Relaxed structures: NbFeIrNi

Biaxial strain was applied to NbFeIrNi in the (001) plane. Positive strain is tensile. Indices refer to the conventional cell of the ordered crystal (Pmmm). On the tetragonal axes of the simpler crystal in which Fe and Ni aren't told apart, (001) is of the type {100}. The atoms and the rest of the lattice relaxed, so that the only stress is the imposed one.

NbFeIrNi (Pmmm), -1.5% biaxial strain in the (001) plane, spin-polarized, relaxed in PBEsol (VASP) (doubtful):
{"group": "Pmmm", "cell": {"a": 3.635, "b": 3.666, "c": 3.832}, "sites": [["Fe", "1f", 0.5, 0.5, 0], ["Ir", "1g", 0, 0.5, 0.5], ["Nb", "1a", 0, 0, 0], ["Ni", "1d", 0.5, 0, 0.5]]}

NbFeIrNi (Pmmm), -3% biaxial strain in the (001) plane, spin-polarized, relaxed in PBEsol (VASP) (doubtful):
{"group": "Pmmm", "cell": {"a": 3.58, "b": 3.61, "c": 3.887}, "sites": [["Fe", "1f", 0.5, 0.5, 0], ["Ir", "1g", 0, 0.5, 0.5], ["Nb", "1a", 0, 0, 0], ["Ni", "1d", 0.5, 0, 0.5]]}

NbFeIrNi (Pmmm), -4.5% biaxial strain in the (001) plane, spin-polarized, relaxed in PBEsol (VASP):
{"group": "Pmmm", "cell": {"a": 3.525, "b": 3.554, "c": 3.94}, "sites": [["Fe", "1f", 0.5, 0.5, 0], ["Ir", "1g", 0, 0.5, 0.5], ["Nb", "1a", 0, 0, 0], ["Ni", "1d", 0.5, 0, 0.5]]}

NbFeIrNi (Pmmm), -4.5% biaxial strain in the (001) plane, other dimensions held, spin-polarized, relaxed in PBEsol (VASP):
{"group": "Pmmm", "cell": {"a": 3.525, "b": 3.554, "c": 3.779}, "sites": [["Fe", "1f", 0.5, 0.5, 0], ["Ir", "1g", 0, 0.5, 0.5], ["Nb", "1a", 0, 0, 0], ["Ni", "1d", 0.5, 0, 0.5]]}
